Relaxed structures: SnSi3C2Ge2

In SnSi3C2Ge2, one Sn atom in 4 was replaced by In or Sb. All runs used one cell of 32 atoms, in which the atoms and the lattice relaxed.

SnSi3C2Ge2 (P3m1), relaxed in PBEsol (GPAW):
{"group": "P3m1", "cell": {"a": 3.596, "c": 12.096}, "sites": [["C", "1a", 0, 0, 0.9943], ["C", "1c", "2/3", "1/3", 0.7514], ["Ge", "1a", 0, 0, 0.5105], ["Ge", "1b", "1/3", "2/3", 0.2336], ["Si", "1a", 0, 0, 0.3152], ["Si", "1b", "1/3", "2/3", 0.0356], ["Si", "1c", "2/3", "1/3", 0.5951], ["Sn", "1a", 0, 0, 0.8122]]}

In substituting for Sn in SnSi3C2Ge2 (P3m1), 1 in 4, relaxed in PBEsol (GPAW):
{"group": "P3m1", "cell": {"a": 7.164, "c": 12.158}, "sites": [["C", "1a", 0, 0, 0.0025], ["C", "1c", "2/3", "1/3", 0.2484], ["C", "3d", 0.002, 0.501, 0.0071], ["C", "3d", 0.1692, 0.3384, 0.2495], ["Ge", "1a", 0, 0, 0.4887], ["Ge", "1b", "1/3", "2/3", 0.7668], ["Ge", "3d", 0.0003, 0.5001, 0.4899], ["Ge", "3d", 0.3336, 0.1668, 0.7668], ["In", "1a", 0, 0, 0.1885], ["Si", "1a", 0, 0, 0.6833], ["Si", "1b", "1/3", "2/3", 0.965], ["Si", "1c", "2/3", "1/3", 0.4036], ["Si", "3d", 0.1674, 0.3348, 0.4024], ["Si", "3d", 0.328, 0.164, 0.9644], ["Si", "3d", 0.5002, 0.0004, 0.6839], ["Sn", "3d", 0.0027, 0.5014, 0.1896]]}

Sb substituting for Sn in SnSi3C2Ge2 (P3m1), 1 in 4, relaxed in PBEsol (GPAW):
{"group": "P3m1", "cell": {"a": 7.234, "c": 12.033}, "sites": [["C", "1a", 0, 0, 0.0072], ["C", "1c", "2/3", "1/3", 0.249], ["C", "3d", 0.1661, 0.3321, 0.2475], ["C", "3d", 0.5028, 0.0055, 0.0049], ["Ge", "1a", 0, 0, 0.4882], ["Ge", "1b", "1/3", "2/3", 0.7662], ["Ge", "3d", 0.333, 0.1665, 0.7661], ["Ge", "3d", 0.5, 0.0001, 0.4889], ["Sb", "1a", 0, 0, 0.188], ["Si", "1a", 0, 0, 0.6853], ["Si", "1b", "1/3", "2/3", 0.9655], ["Si", "1c", "2/3", "1/3", 0.4063], ["Si", "3d", 0, 0.5, 0.6856], ["Si", "3d", 0.167, 0.3339, 0.406], ["Si", "3d", 0.3415, 0.1708, 0.965], ["Sn", "3d", 0.5011, 0.0021, 0.1868]]}
